Relaxed structures: NbRu2Al

In NbRu2Al, every Al atom was replaced by Ti, Cu or Ga. Each began in the structure of NbRu2Al, and the atoms and the lattice relaxed within its symmetry.

NbRu2Al (Fm-3m), relaxed in AM05+SOC (VASP):
{"group": "Fm-3m", "cell": {"a": 6.117}, "sites": [["Al", "4b", 0, 0, 0.5], ["Nb", "4a", 0, 0, 0], ["Ru", "8c", 0.25, 0.25, 0.25]]}

NbRu2Al (Fm-3m), relaxed in r2SCAN-L (VASP):
{"group": "Fm-3m", "cell": {"a": 6.173}, "sites": [["Al", "4b", 0, 0, 0.5], ["Nb", "4a", 0, 0, 0], ["Ru", "8c", 0.25, 0.25, 0.25]]}

NbRu2Ti (Fm-3m), relaxed in AM05+SOC (VASP):
{"group": "Fm-3m", "cell": {"a": 6.18}, "sites": [["Nb", "4a", 0, 0, 0], ["Ru", "8c", 0.25, 0.25, 0.25], ["Ti", "4b", 0, 0, 0.5]]}

NbRu2Ti (Fm-3m), relaxed in r2SCAN-L (VASP):
{"group": "Fm-3m", "cell": {"a": 6.253}, "sites": [["Nb", "4a", 0, 0, 0], ["Ru", "8c", 0.25, 0.25, 0.25], ["Ti", "4b", 0, 0, 0.5]]}

NbRu2Ti (Fm-3m), relaxed in HSE06 (our DFT code):
{"group": "Fm-3m", "cell": {"a": 6.199}, "sites": [["Nb", "4a", 0, 0, 0], ["Ru", "8c", 0.25, 0.25, 0.25], ["Ti", "4b", 0, 0, 0.5]]}

NbRu2Ti (Fm-3m), relaxed in vdW-DF-cx (SIESTA):
{"group": "Fm-3m", "cell": {"a": 6.212}, "sites": [["Nb", "4a", 0, 0, 0], ["Ru", "8c", 0.25, 0.25, 0.25], ["Ti", "4b", 0, 0, 0.5]]}

NbRu2Cu (Fm-3m), unstable to distortion according to a learned potential, relaxed in AM05+SOC (VASP):
{"group": "Fm-3m", "cell": {"a": 6.053}, "sites": [["Cu", "4b", 0, 0, 0.5], ["Nb", "4a", 0, 0, 0], ["Ru", "8c", 0.25, 0.25, 0.25]]}

NbRu2Cu (Fm-3m), unstable to distortion according to a learned potential, relaxed in r2SCAN (our DFT code):
{"group": "Fm-3m", "cell": {"a": 6.096}, "sites": [["Cu", "4b", 0, 0, 0.5], ["Nb", "4a", 0, 0, 0], ["Ru", "8c", 0.25, 0.25, 0.25]]}

NbRu2Cu (Fm-3m), unstable to distortion according to a learned potential, relaxed in r2SCAN-L (VASP):
{"group": "Fm-3m", "cell": {"a": 6.13}, "sites": [["Cu", "4b", 0, 0, 0.5], ["Nb", "4a", 0, 0, 0], ["Ru", "8c", 0.25, 0.25, 0.25]]}

NbRu2Cu (Fm-3m), unstable to distortion according to a learned potential, relaxed in HSE06 (our DFT code):
{"group": "Fm-3m", "cell": {"a": 6.079}, "sites": [["Cu", "4b", 0, 0, 0.5], ["Nb", "4a", 0, 0, 0], ["Ru", "8c", 0.25, 0.25, 0.25]]}

NbRu2Cu (Fm-3m), unstable to distortion according to a learned potential, relaxed in vdW-DF-cx (SIESTA):
{"group": "Fm-3m", "cell": {"a": 6.089}, "sites": [["Cu", "4b", 0, 0, 0.5], ["Nb", "4a", 0, 0, 0], ["Ru", "8c", 0.25, 0.25, 0.25]]}

NbRu2Ga (Fm-3m), relaxed in PBEsol (our DFT code):
{"group": "Fm-3m", "cell": {"a": 6.127}, "sites": [["Ga", "4b", 0, 0, 0.5], ["Nb", "4a", 0, 0, 0], ["Ru", "8c", 0.25, 0.25, 0.25]]}

NbRu2Ga (Fm-3m), relaxed in AM05+SOC (VASP):
{"group": "Fm-3m", "cell": {"a": 6.118}, "sites": [["Ga", "4b", 0, 0, 0.5], ["Nb", "4a", 0, 0, 0], ["Ru", "8c", 0.25, 0.25, 0.25]]}

NbRu2Ga (Fm-3m), relaxed in r2SCAN-L (VASP):
{"group": "Fm-3m", "cell": {"a": 6.181}, "sites": [["Ga", "4b", 0, 0, 0.5], ["Nb", "4a", 0, 0, 0], ["Ru", "8c", 0.25, 0.25, 0.25]]}

NbRu2Ga (Fm-3m), relaxed in HSE06 (our DFT code):
{"group": "Fm-3m", "cell": {"a": 6.133}, "sites": [["Ga", "4b", 0, 0, 0.5], ["Nb", "4a", 0, 0, 0], ["Ru", "8c", 0.25, 0.25, 0.25]]}

NbRu2Ga (Fm-3m), relaxed in vdW-DF-cx (SIESTA):
{"group": "Fm-3m", "cell": {"a": 6.16}, "sites": [["Ga", "4b", 0, 0, 0.5], ["Nb", "4a", 0, 0, 0], ["Ru", "8c", 0.25, 0.25, 0.25]]}

NbRu2Ga (Fm-3m), held on the lattice of NbRu2Al, relaxed in PBEsol (our DFT code):
{"group": "Fm-3m", "cell": {"a": 6.125}, "sites": [["Ga", "4b", 0, 0, 0.5], ["Nb", "4a", 0, 0, 0], ["Ru", "8c", 0.25, 0.25, 0.25]]}

NbRu2Ga (Fm-3m), held on the lattice of NbRu2Al, relaxed in AM05+SOC (VASP):
{"group": "Fm-3m", "cell": {"a": 6.117}, "sites": [["Ga", "4b", 0, 0, 0.5], ["Nb", "4a", 0, 0, 0], ["Ru", "8c", 0.25, 0.25, 0.25]]}

NbRu2Ga (Fm-3m), held on the lattice of NbRu2Al, relaxed in r2SCAN (our DFT code):
{"group": "Fm-3m", "cell": {"a": 6.154}, "sites": [["Ga", "4b", 0, 0, 0.5], ["Nb", "4a", 0, 0, 0], ["Ru", "8c", 0.25, 0.25, 0.25]]}

NbRu2Ga (Fm-3m), held on the lattice of NbRu2Al, relaxed in r2SCAN-L (VASP):
{"group": "Fm-3m", "cell": {"a": 6.174}, "sites": [["Ga", "4b", 0, 0, 0.5], ["Nb", "4a", 0, 0, 0], ["Ru", "8c", 0.25, 0.25, 0.25]]}

NbRu2Ga (Fm-3m), held on the lattice of NbRu2Al, relaxed in HSE06 (our DFT code):
{"group": "Fm-3m", "cell": {"a": 6.125}, "sites": [["Ga", "4b", 0, 0, 0.5], ["Nb", "4a", 0, 0, 0], ["Ru", "8c", 0.25, 0.25, 0.25]]}

NbRu2Ga (Fm-3m), held on the lattice of NbRu2Al, relaxed in vdW-DF-cx (SIESTA):
{"group": "Fm-3m", "cell": {"a": 6.154}, "sites": [["Ga", "4b", 0, 0, 0.5], ["Nb", "4a", 0, 0, 0], ["Ru", "8c", 0.25, 0.25, 0.25]]}
